Relaxed structures: MgCdZn4Te6

One point defect at a time was put into MgCdZn4Te6: Zn vacancy (site 4 of 4); H interstitial. The perfect cell has 36 atoms. Its lattice was held, and the atoms relaxed.

MgCdZn4Te6 (P1), relaxed in r2SCAN:
36
Lattice="-2.0232 4.4037 8.6178 -9.6284 6.6056 -0.0043 -9.6284 -6.6056 -0.0043" pbc="T T T"
Te -8.289 -4.404 0.339
Te -8.289 0 0.339
Te -8.289 4.404 0.339
Mg -6.663 -2.202 0.755
Mg -16.292 0 0.75
Mg -6.663 2.202 0.755
Te -11.65 -2.202 1.913
Te -2.022 0 1.917
Te -11.65 2.202 1.913
Zn -10.184 -4.404 2.212
Zn -10.184 0 2.212
Zn -10.184 4.404 2.212
Te -15.148 0 3.306
Te -5.519 2.202 3.31
Te -15.148 4.404 3.306
Zn -13.669 -2.202 3.633
Zn -4.041 0 3.637
Zn -13.669 2.202 3.633
Te -9.068 0 4.633
Te -18.697 2.202 4.629
Te -9.068 4.404 4.633
Zn -7.593 2.202 4.973
Zn -17.221 4.404 4.969
Zn -7.593 6.606 4.973
Te -12.519 -2.202 6.014
Te -12.519 2.202 6.014
Te -12.519 6.606 6.014
Zn -11.075 0 6.396
Zn -11.075 4.404 6.396
Zn -11.075 8.807 6.396
Te -16.317 4.404 7.447
Te -6.688 2.202 7.451
Te -6.688 6.606 7.451
Cd -14.628 2.202 7.876
Cd -4.999 4.404 7.88
Cd -14.628 6.606 7.876

MgCdZn4Te6 (P1), relaxed in PBEsol:
36
Lattice="-2.0062 4.3688 8.5528 -9.5511 6.5532 -0.0051 -9.5511 -6.5532 -0.0051" pbc="T T T"
Te -8.236 -4.369 0.332
Te -8.236 0 0.332
Te -8.236 4.369 0.332
Mg -16.157 0 0.746
Mg -6.606 -2.185 0.752
Mg -6.606 2.184 0.752
Te -11.561 -2.184 1.896
Te -2.01 0 1.902
Te -11.561 2.184 1.896
Zn -10.108 -4.369 2.196
Zn -10.108 0 2.196
Zn -10.108 4.369 2.196
Te -15.02 0 3.29
Te -5.469 2.184 3.295
Te -15.02 4.369 3.29
Zn -13.56 -2.184 3.607
Zn -4.008 0 3.612
Zn -13.56 2.185 3.607
Te -8.995 0 4.596
Te -18.546 2.184 4.591
Te -8.995 4.369 4.596
Zn -7.533 2.184 4.933
Zn -17.084 4.369 4.928
Zn -7.533 6.553 4.933
Te -12.417 -2.184 5.968
Te -12.417 2.184 5.968
Te -12.417 6.553 5.968
Zn -10.985 0 6.343
Zn -10.985 4.369 6.343
Zn -10.985 8.738 6.343
Te -6.622 2.185 7.389
Te -16.174 4.369 7.383
Te -6.622 6.554 7.389
Cd -14.505 2.185 7.815
Cd -4.954 4.369 7.82
Cd -14.505 6.554 7.815

A neutral Zn vacancy (site 4 of 4) in MgCdZn4Te6 (P1), 36-atom cell, relaxed in r2SCAN:
35
Lattice="-2.0232 4.4037 8.6178 -9.6284 6.6056 -0.0043 -9.6284 -6.6056 -0.0043" pbc="T T T"
Te -8.284 -4.4 0.336
Te -8.307 -0.007 0.327
Te -8.301 4.404 0.334
Mg -6.667 2.202 0.746
Mg -6.647 -2.193 0.827
Mg -16.269 -0.007 0.805
Te -11.653 -2.194 1.891
Te -2.023 -0.007 1.939
Te -11.738 2.2 2.054
Zn -10.18 -4.4 2.212
Zn -10.214 0.054 2.201
Zn -10.214 4.346 2.206
Te -15.1 0.058 3.326
Te -5.527 2.202 3.312
Te -15.09 4.342 3.334
Zn -13.725 -2.156 3.602
Zn -4.104 -0.043 3.637
Te -9.074 -0.002 4.635
Te -18.682 2.205 4.633
Te -9.074 4.4 4.636
Zn -17.158 4.425 4.93
Zn -7.54 6.592 4.929
Zn -7.594 2.198 4.987
Te -12.542 2.199 5.826
Te -12.519 -2.193 5.988
Te -12.531 6.6 6.023
Zn -11.109 0.058 6.394
Zn -11.114 4.354 6.383
Zn -11.08 8.809 6.388
Te -6.676 6.617 7.44
Te -6.684 2.187 7.473
Te -16.305 4.403 7.452
Cd -14.549 2.21 7.792
Cd -4.989 4.4 7.886
Cd -14.592 6.598 7.979

A neutral Zn vacancy (site 4 of 4) in MgCdZn4Te6 (P1), 36-atom cell, relaxed in PBEsol:
35
Lattice="-2.0062 4.3688 8.5528 -9.5511 6.5532 -0.0051 -9.5511 -6.5532 -0.0051" pbc="T T T"
Te -8.227 -4.36 0.321
Te -8.263 -0.017 0.317
Te -8.25 4.372 0.332
Mg -6.615 2.177 0.74
Mg -16.131 -0.006 0.827
Mg -6.583 -2.173 0.857
Te -11.567 -2.176 1.866
Te -2.012 -0.009 1.926
Te -11.696 2.181 2.074
Zn -10.101 -4.364 2.19
Zn -10.15 0.064 2.18
Zn -10.149 4.298 2.188
Te -14.924 0.12 3.326
Te -5.477 2.183 3.296
Te -14.914 4.249 3.343
Zn -13.623 -2.13 3.566
Zn -4.076 -0.051 3.615
Te -8.999 -0.006 4.592
Te -18.527 2.189 4.592
Te -8.998 4.369 4.595
Zn -7.536 2.181 4.95
Zn -17.011 4.389 4.883
Zn -7.467 6.541 4.876
Te -12.464 2.181 5.724
Te -12.419 -2.173 5.936
Te -12.432 6.547 5.984
Zn -11.025 0.066 6.332
Zn -11.031 4.31 6.322
Zn -10.988 8.741 6.336
Te -6.624 2.168 7.419
Te -16.166 4.368 7.393
Te -6.61 6.567 7.372
Cd -14.419 2.194 7.719
Cd -4.945 4.365 7.826
Cd -14.47 6.545 7.93

A neutral H interstitial in MgCdZn4Te6 (P1), 36-atom cell, spin-polarized, relaxed in r2SCAN:
37
Lattice="-2.0232 4.4037 8.6178 -9.6284 6.6056 -0.0043 -9.6284 -6.6056 -0.0043" pbc="T T T"
Te -8.293 4.49 0.334
Te -8.271 -4.346 0.359
Te -8.318 0.04 0.365
Mg -6.653 -2.134 0.763
Mg -16.263 0.06 0.771
Mg -6.758 2.263 0.851
Te -2.023 0.066 1.915
Te -11.648 2.231 1.882
Te -11.61 -2.124 2.024
Zn -10.171 -4.346 2.216
Zn -10.216 4.444 2.168
Zn -10.162 0.062 2.277
Te -15.119 0.089 3.328
Te -5.498 2.271 3.337
Te -15.127 4.471 3.31
Zn -4.023 0.064 3.646
Zn -13.633 2.29 3.625
Zn -13.676 -2.124 3.674
Te -9.05 4.435 4.549
Te -18.696 2.254 4.63
Te -9.021 0.039 4.67
Zn -7.625 6.649 4.885
Zn -7.572 2.251 4.995
Zn -17.189 4.433 4.976
Te -12.369 2.319 5.942
Te -12.522 -2.114 6.048
Te -12.493 6.67 6.016
Zn -11.037 0.072 6.416
Zn -10.975 4.52 6.374
Zn -11.075 8.887 6.396
Te -7.036 6.203 7.396
Te -6.681 2.121 7.466
Te -16.304 4.32 7.456
H -15.109 0.801 7.637
Cd -14.625 6.522 7.849
Cd -14.309 2.402 7.937
Cd -4.998 4.313 7.896

A neutral H interstitial in MgCdZn4Te6 (P1), 36-atom cell, spin-polarized, relaxed in PBEsol:
37
Lattice="-2.0062 4.3688 8.5528 -9.5511 6.5532 -0.0051 -9.5511 -6.5532 -0.0051" pbc="T T T"
Te -8.229 4.464 0.325
Te -8.207 -4.3 0.353
Te -8.258 0.043 0.354
Mg -6.581 -2.105 0.757
Mg -16.126 0.073 0.776
Mg -6.705 2.251 0.859
Te -1.996 0.06 1.909
Te -11.556 2.209 1.87
Te -11.519 -2.119 1.998
Zn -10.083 -4.317 2.199
Zn -10.13 4.398 2.15
Zn -10.085 0.056 2.254
Te -14.982 0.085 3.316
Te -5.438 2.247 3.325
Te -14.993 4.435 3.295
Zn -13.559 -2.113 3.644
Zn -3.981 0.058 3.625
Zn -13.519 2.27 3.606
Te -8.972 4.392 4.514
Te -8.945 0.043 4.627
Te -18.535 2.238 4.592
Zn -7.566 6.593 4.832
Zn -17.05 4.406 4.929
Zn -7.502 2.231 4.957
Te -12.277 2.286 5.913
Te -12.399 -2.103 5.993
Te -12.382 6.611 5.973
Zn -10.883 4.474 6.324
Zn -10.973 8.808 6.342
Zn -10.933 0.066 6.366
Te -6.987 6.091 7.33
Te -6.599 2.112 7.404
Te -16.175 4.311 7.389
H -15.207 0.879 7.56
Cd -4.913 4.27 7.842
Cd -14.492 6.474 7.792
Cd -14.216 2.391 7.874
